Relaxed structures: TlYS2

The amount of Sn in TlYS2 was varied, by putting it in place of one Y atom in cells of 28 and 16 atoms. In each cell the atoms and the lattice relaxed.

Sn substituting for Y in TlYS2 (R-3m), 14.3% Sn, relaxed in r2SCAN (VASP):
{"group": "R-3", "cell": {"a": 10.622, "c": 22.433}, "sites": [["S", "6c", 0, 0, 0.2669], ["S", "18f", 0.0466, 0.8116, 0.9341], ["S", "18f", 0.0475, 0.8094, 0.3995], ["Sn", "3a", 0, 0, 0], ["Tl", "3b", 0, 0, 0.5], ["Tl", "18f", 0.0448, 0.8073, 0.1661], ["Y", "18f", 0.0476, 0.8098, 0.6668]]}

Sn substituting for Y in TlYS2 (R-3m), 14.3% Sn, relaxed in PBEsol (VASP):
{"group": "R-3", "cell": {"a": 10.486, "c": 22.013}, "sites": [["S", "6c", 0, 0, 0.2657], ["S", "18f", 0.0467, 0.2358, 0.9328], ["S", "18f", 0.0473, 0.2379, 0.4005], ["Sn", "3a", 0, 0, 0], ["Tl", "3b", 0, 0, 0.5], ["Tl", "18f", 0.0445, 0.2382, 0.1666], ["Y", "18f", 0.0473, 0.2376, 0.6668]]}

Sn substituting for Y in TlYS2 (R-3m), 14.3% Sn, relaxed in LDA (CP2K):
{"group": "R-3", "cell": {"a": 10.37, "c": 21.799}, "sites": [["S", "6c", 0, 0, 0.2655], ["S", "18f", 0.0467, 0.2363, 0.9324], ["S", "18f", 0.0471, 0.2377, 0.4006], ["Sn", "3a", 0, 0, 0], ["Tl", "3b", 0, 0, 0.5], ["Tl", "18f", 0.0448, 0.2382, 0.1663], ["Y", "18f", 0.0472, 0.2374, 0.6669]]}

Sn substituting for Y in TlYS2 (R-3m), 25% Sn, relaxed in r2SCAN (VASP):
{"group": "R-3m", "cell": {"a": 8.017, "c": 22.475}, "sites": [["S", "6c", 0, 0, 0.2671], ["S", "18h", 0.0037, 0.5018, 0.7321], ["Sn", "3a", 0, 0, 0], ["Tl", "3b", 0, 0, 0.5], ["Tl", "9d", 0, 0.5, 0.5], ["Y", "9e", 0, 0.5, 0]]}

Sn substituting for Y in TlYS2 (R-3m), 25% Sn, relaxed in PBEsol (VASP):
{"group": "R-3m", "cell": {"a": 7.921, "c": 22.066}, "sites": [["S", "6c", 0, 0, 0.266], ["S", "18h", 0.0031, 0.5015, 0.7331], ["Sn", "3a", 0, 0, 0], ["Tl", "3b", 0, 0, 0.5], ["Tl", "9d", 0, 0.5, 0.5], ["Y", "9e", 0, 0.5, 0]]}

Sn substituting for Y in TlYS2 (R-3m), 25% Sn, relaxed in LDA (CP2K):
{"group": "R-3m", "cell": {"a": 7.839, "c": 21.813}, "sites": [["S", "6c", 0, 0, 0.2659], ["S", "18h", 0.0021, 0.501, 0.7335], ["Sn", "3a", 0, 0, 0], ["Tl", "3b", 0, 0, 0.5], ["Tl", "9d", 0, 0.5, 0.5], ["Y", "9e", 0, 0.5, 0]]}
